Crystal record: Ti2SeS2Te (P3m1)

Ti2SeS2Te was built from Mo2Se3Te (P3m1; itself made from MoSe2 by substitution) by replacing Mo by Ti, then replacing 66.7% of the Se by S in an ordered pattern.

We optimised the atoms and lattice with plane-wave PBE+D3(BJ) in GPAW, keeping the symmetry. We then ran r2SCAN+rVV10 (VASP) on the result.

Computing times, on virtual CPUs of a shared server
Method | k-points | One run
PBE+D3(BJ) (GPAW) | 12×12×3 | 1.8 min on 2 CPUs
r2SCAN+rVV10 (VASP) | 12×12×3 | not given
One run is the wall time to compute the 6-atom cell from scratch, at fixed geometry with those k-points, plus any analysis of its bands, orbitals and charges, which differs between methods.

The density of states is a broadened average over interpolated bands, and can be 20% or more from the value at the Fermi level itself. The formation energy's elemental references include the S8 molecule.

data_Ti2SeS2Te
_symmetry_space_group_name_H-M 'P3m1'
_symmetry_Int_Tables_number 156
_cell_length_a 3.413
_cell_length_b 3.413
_cell_length_c 12.393
_cell_angle_alpha 90
_cell_angle_beta 90
_cell_angle_gamma 120
loop_
_atom_site_label
_atom_site_fract_x
_atom_site_fract_y
_atom_site_fract_z
Se1 0 0 0.884
S1 0 0 0.6342
S2 0.3333 0.6667 0.1186
Ti1 0.3333 0.6667 0.7489
Ti2 0 0 0.2265
Te1 0.3333 0.6667 0.3877

Formation energy (eV/atom): PBE+D3(BJ) gives −1.052
Volume per atom (Å³): PBE+D3(BJ) gives 20.84
Density of states within 0.4 eV of E_F (states/eV per atom): PBE+D3(BJ) gives 0.59, r2SCAN+rVV10 gives 0.48

It has no band gap in PBE+D3(BJ), and the states at the Fermi level are mainly Ti d.

Its PBE+D3(BJ) energy of mixing from Ti2Se3Te and Ti2S3Te in the P3m1 structure is −11 meV/atom.